Relaxed structures: In3Al2As2Sb3

Biaxial strain was applied to In3Al2As2Sb3 in the (001) plane. Positive strain is tensile. Indices refer to the conventional cell of the ordered crystal (Imm2). On the tetragonal axes of the simpler crystal in which Al and In aren't told apart, (001) is of the type {001}. The atoms and the rest of the lattice relaxed, so that the only stress is the imposed one.

In3Al2As2Sb3 (Imm2), -0.75% biaxial strain in the (001) plane, relaxed in PBE (VASP):
{"group": "Imm2", "cell": {"a": 4.41, "b": 4.412, "c": 31.549}, "sites": [["Al", "2b", 0, 0.5, 0.8043], ["Al", "2b", 0, 0.5, 0.9987], ["As", "2a", 0, 0, 0.5393], ["As", "2a", 0, 0, 0.9581], ["In", "2b", 0, 0.5, 0.1994], ["In", "2b", 0, 0.5, 0.409], ["In", "2b", 0, 0.5, 0.5885], ["Sb", "2a", 0, 0, 0.1441], ["Sb", "2a", 0, 0, 0.3531], ["Sb", "2a", 0, 0, 0.7555]]}

In3Al2As2Sb3 (Imm2), -1.5% biaxial strain in the (001) plane, relaxed in PBE (VASP):
{"group": "Imm2", "cell": {"a": 4.376, "b": 4.379, "c": 31.791}, "sites": [["Al", "2a", 0, 0, 0.8043], ["Al", "2a", 0, 0, 0.9987], ["As", "2b", 0, 0.5, 0.5395], ["As", "2b", 0, 0.5, 0.958], ["In", "2a", 0, 0, 0.1995], ["In", "2a", 0, 0, 0.4089], ["In", "2a", 0, 0, 0.5886], ["Sb", "2b", 0, 0.5, 0.1442], ["Sb", "2b", 0, 0.5, 0.353], ["Sb", "2b", 0, 0.5, 0.7554]]}

In3Al2As2Sb3 (Imm2), -2.25% biaxial strain in the (001) plane, relaxed in PBE (VASP):
{"group": "Imm2", "cell": {"a": 4.343, "b": 4.346, "c": 32.029}, "sites": [["Al", "2a", 0, 0, 0.8042], ["Al", "2a", 0, 0, 0.9987], ["As", "2b", 0, 0.5, 0.5396], ["As", "2b", 0, 0.5, 0.9579], ["In", "2a", 0, 0, 0.1995], ["In", "2a", 0, 0, 0.4088], ["In", "2a", 0, 0, 0.5887], ["Sb", "2b", 0, 0.5, 0.1443], ["Sb", "2b", 0, 0.5, 0.3529], ["Sb", "2b", 0, 0.5, 0.7554]]}

In3Al2As2Sb3 (Imm2), -2.25% biaxial strain in the (001) plane, other dimensions held, relaxed in PBE (VASP):
{"group": "Imm2", "cell": {"a": 4.343, "b": 4.346, "c": 31.304}, "sites": [["Al", "2b", 0, 0.5, 0.8043], ["Al", "2b", 0, 0.5, 0.9987], ["As", "2a", 0, 0, 0.5392], ["As", "2a", 0, 0, 0.9582], ["In", "2b", 0, 0.5, 0.1994], ["In", "2b", 0, 0.5, 0.4091], ["In", "2b", 0, 0.5, 0.5884], ["Sb", "2a", 0, 0, 0.144], ["Sb", "2a", 0, 0, 0.3531], ["Sb", "2a", 0, 0, 0.7555]]}
